Relaxed structures: LuOs3B2

In LuOs3B2, one Os atom in 18 was replaced by Ru or Pt. All runs used one cell of 36 atoms, in which the atoms and the lattice relaxed.

Ru substituting for Os in LuOs3B2 (P6/mmm), 1 in 18, relaxed in r2SCAN:
{"group": "C2/m", "cell": {"a": 13.239, "b": 9.505, "c": 8.149, "beta": 113.19}, "sites": [["B", "8j", 0.0832, 0.334, 0.4168], ["B", "8j", 0.0833, 0.167, 0.9167], ["B", "8j", 0.2499, 0.1669, 0.7501], ["Lu", "4i", 0.0825, 0.5, 0.9149], ["Lu", "4i", 0.0832, 0, 0.4157], ["Lu", "4i", 0.2494, 0.5, 0.7493], ["Os", "2a", 0, 0, 0], ["Os", "4e", 0.25, 0.25, 0], ["Os", "4f", 0.25, 0.25, 0.5], ["Os", "4i", 0.1661, 0, 0.8326], ["Os", "4i", 0.1673, 0.5, 0.334], ["Os", "8j", 0.0825, 0.2484, 0.6651], ["Os", "8j", 0.0836, 0.25, 0.1666], ["Ru", "2d", 0, 0.5, 0.5]]}

Ru substituting for Os in LuOs3B2 (P6/mmm), 1 in 18, relaxed in PBEsol:
{"group": "C2/m", "cell": {"a": 13.172, "b": 9.475, "c": 8.112, "beta": 113.07}, "sites": [["B", "8j", 0.0832, 0.3343, 0.4168], ["B", "8j", 0.0833, 0.167, 0.9167], ["B", "8j", 0.2499, 0.167, 0.7501], ["Lu", "4i", 0.0824, 0.5, 0.9147], ["Lu", "4i", 0.0829, 0, 0.4154], ["Lu", "4i", 0.2496, 0.5, 0.7494], ["Os", "2a", 0, 0, 0], ["Os", "4e", 0.25, 0.25, 0], ["Os", "4f", 0.25, 0.25, 0.5], ["Os", "4i", 0.1661, 0, 0.8326], ["Os", "4i", 0.1674, 0.5, 0.334], ["Os", "8j", 0.0825, 0.2486, 0.6652], ["Os", "8j", 0.0835, 0.2501, 0.1666], ["Ru", "2d", 0, 0.5, 0.5]]}

Pt substituting for Os in LuOs3B2 (P6/mmm), 1 in 18, relaxed in r2SCAN:
{"group": "C2/m", "cell": {"a": 13.251, "b": 9.478, "c": 8.173, "beta": 112.78}, "sites": [["B", "8j", 0.0835, 0.3272, 0.4164], ["B", "8j", 0.0842, 0.1675, 0.9184], ["B", "8j", 0.2491, 0.3326, 0.2482], ["Lu", "4i", 0.083, 0, 0.4146], ["Lu", "4i", 0.0876, 0.5, 0.925], ["Lu", "4i", 0.2441, 0, 0.2388], ["Os", "2a", 0, 0, 0], ["Os", "4e", 0.25, 0.25, 0], ["Os", "4f", 0.25, 0.25, 0.5], ["Os", "4i", 0.1621, 0, 0.8253], ["Os", "4i", 0.1696, 0.5, 0.3393], ["Os", "8j", 0.0822, 0.2527, 0.1653], ["Os", "8j", 0.0823, 0.2464, 0.6645], ["Pt", "2d", 0, 0.5, 0.5]]}

Pt substituting for Os in LuOs3B2 (P6/mmm), 1 in 18, relaxed in PBEsol:
{"group": "C2/m", "cell": {"a": 13.191, "b": 9.448, "c": 8.137, "beta": 112.77}, "sites": [["B", "8j", 0.0835, 0.328, 0.4165], ["B", "8j", 0.0842, 0.1674, 0.9184], ["B", "8j", 0.2491, 0.3324, 0.2483], ["Lu", "4i", 0.0831, 0, 0.415], ["Lu", "4i", 0.0871, 0.5, 0.924], ["Lu", "4i", 0.2449, 0, 0.2404], ["Os", "2a", 0, 0, 0], ["Os", "4e", 0.25, 0.25, 0], ["Os", "4f", 0.25, 0.25, 0.5], ["Os", "4i", 0.1627, 0, 0.8261], ["Os", "4i", 0.1695, 0.5, 0.3383], ["Os", "8j", 0.0823, 0.2523, 0.1655], ["Os", "8j", 0.0823, 0.2465, 0.6647], ["Pt", "2d", 0, 0.5, 0.5]]}
